Relaxed structures: Ni6In2N

In Ni6In2N, one In atom in 8 was replaced by Ge or Sn. All runs used one cell of 36 atoms, in which the atoms and the lattice relaxed.

Ni6In2N (Fm-3m), relaxed in SOGGA (VASP):
{"group": "Fm-3m", "cell": {"a": 7.479}, "sites": [["In", "8c", 0.25, 0.25, 0.25], ["N", "4a", 0, 0, 0], ["Ni", "24e", 0, 0, 0.2516]]}

Ni6In2N (Fm-3m), relaxed in HSE06 (our DFT code):
{"group": "Fm-3m", "cell": {"a": 7.538}, "sites": [["In", "8c", 0.25, 0.25, 0.25], ["N", "4a", 0, 0, 0], ["Ni", "24e", 0, 0, 0.2486]]}

Ge substituting for In in Ni6In2N (Fm-3m), 1 in 8, relaxed in r2SCAN (our DFT code):
{"group": "P-43m", "cell": {"a": 7.503}, "sites": [["Ge", "1b", 0.5, 0.5, 0.5], ["In", "1a", 0, 0, 0], ["In", "3c", 0, 0.5, 0.5], ["In", "3d", 0, 0, 0.5], ["N", "4e", 0.2492, 0.2492, 0.7508], ["Ni", "12i", 0.0014, 0.251, 0.251], ["Ni", "12i", 0.2573, 0.2573, 0.4984]]}

Ge substituting for In in Ni6In2N (Fm-3m), 1 in 8, relaxed in PBEsol (our DFT code):
{"group": "P-43m", "cell": {"a": 7.473}, "sites": [["Ge", "1b", 0.5, 0.5, 0.5], ["In", "1a", 0, 0, 0], ["In", "3c", 0, 0.5, 0.5], ["In", "3d", 0, 0, 0.5], ["N", "4e", 0.2493, 0.2493, 0.7507], ["Ni", "12i", 0.0016, 0.2509, 0.2509], ["Ni", "12i", 0.2569, 0.2569, 0.4984]]}

Ge substituting for In in Ni6In2N (Fm-3m), 1 in 8, relaxed in SOGGA (VASP):
{"group": "P-43m", "cell": {"a": 7.452}, "sites": [["Ge", "1b", 0.5, 0.5, 0.5], ["In", "1a", 0, 0, 0], ["In", "3c", 0, 0.5, 0.5], ["In", "3d", 0, 0, 0.5], ["N", "4e", 0.2492, 0.2492, 0.7508], ["Ni", "12i", 0.002, 0.2509, 0.2509], ["Ni", "12i", 0.2569, 0.2569, 0.4983]]}

Ge substituting for In in Ni6In2N (Fm-3m), 1 in 8, relaxed in HSE06 (our DFT code):
{"group": "P-43m", "cell": {"a": 7.507}, "sites": [["Ge", "1b", 0.5, 0.5, 0.5], ["In", "1a", 0, 0, 0], ["In", "3c", 0, 0.5, 0.5], ["In", "3d", 0, 0, 0.5], ["N", "4e", 0.2495, 0.2495, 0.7505], ["Ni", "12i", 0.0015, 0.2512, 0.7488], ["Ni", "12i", 0.2574, 0.2574, 0.5004]]}

Sn substituting for In in Ni6In2N (Fm-3m), 1 in 8, relaxed in r2SCAN (our DFT code):
{"group": "P-43m", "cell": {"a": 7.535}, "sites": [["In", "1a", 0, 0, 0], ["In", "3c", 0, 0.5, 0.5], ["In", "3d", 0, 0, 0.5], ["N", "4e", 0.2484, 0.2484, 0.7516], ["Ni", "12i", 0.0017, 0.2502, 0.2502], ["Ni", "12i", 0.2515, 0.2515, 0.4997], ["Sn", "1b", 0.5, 0.5, 0.5]]}

Sn substituting for In in Ni6In2N (Fm-3m), 1 in 8, relaxed in PBEsol (our DFT code):
{"group": "P-43m", "cell": {"a": 7.504}, "sites": [["In", "1a", 0, 0, 0], ["In", "3c", 0, 0.5, 0.5], ["In", "3d", 0, 0, 0.5], ["N", "4e", 0.2485, 0.2485, 0.7515], ["Ni", "12i", 0.0018, 0.2502, 0.2502], ["Ni", "12i", 0.2514, 0.2514, 0.4996], ["Sn", "1b", 0.5, 0.5, 0.5]]}

Sn substituting for In in Ni6In2N (Fm-3m), 1 in 8, relaxed in SOGGA (VASP):
{"group": "P-43m", "cell": {"a": 7.482}, "sites": [["In", "1a", 0, 0, 0], ["In", "3c", 0, 0.5, 0.5], ["In", "3d", 0, 0, 0.5], ["N", "4e", 0.2485, 0.2485, 0.7515], ["Ni", "12i", 0.0021, 0.2502, 0.2502], ["Ni", "12i", 0.2513, 0.2513, 0.4993], ["Sn", "1b", 0.5, 0.5, 0.5]]}

Sn substituting for In in Ni6In2N (Fm-3m), 1 in 8, relaxed in HSE06 (our DFT code):
{"group": "P-43m", "cell": {"a": 7.54}, "sites": [["In", "1a", 0, 0, 0], ["In", "3c", 0, 0.5, 0.5], ["In", "3d", 0, 0, 0.5], ["N", "4e", 0.2485, 0.2485, 0.7515], ["Ni", "12i", 0.0011, 0.2503, 0.7497], ["Ni", "12i", 0.2518, 0.2518, 0.502], ["Sn", "1b", 0.5, 0.5, 0.5]]}
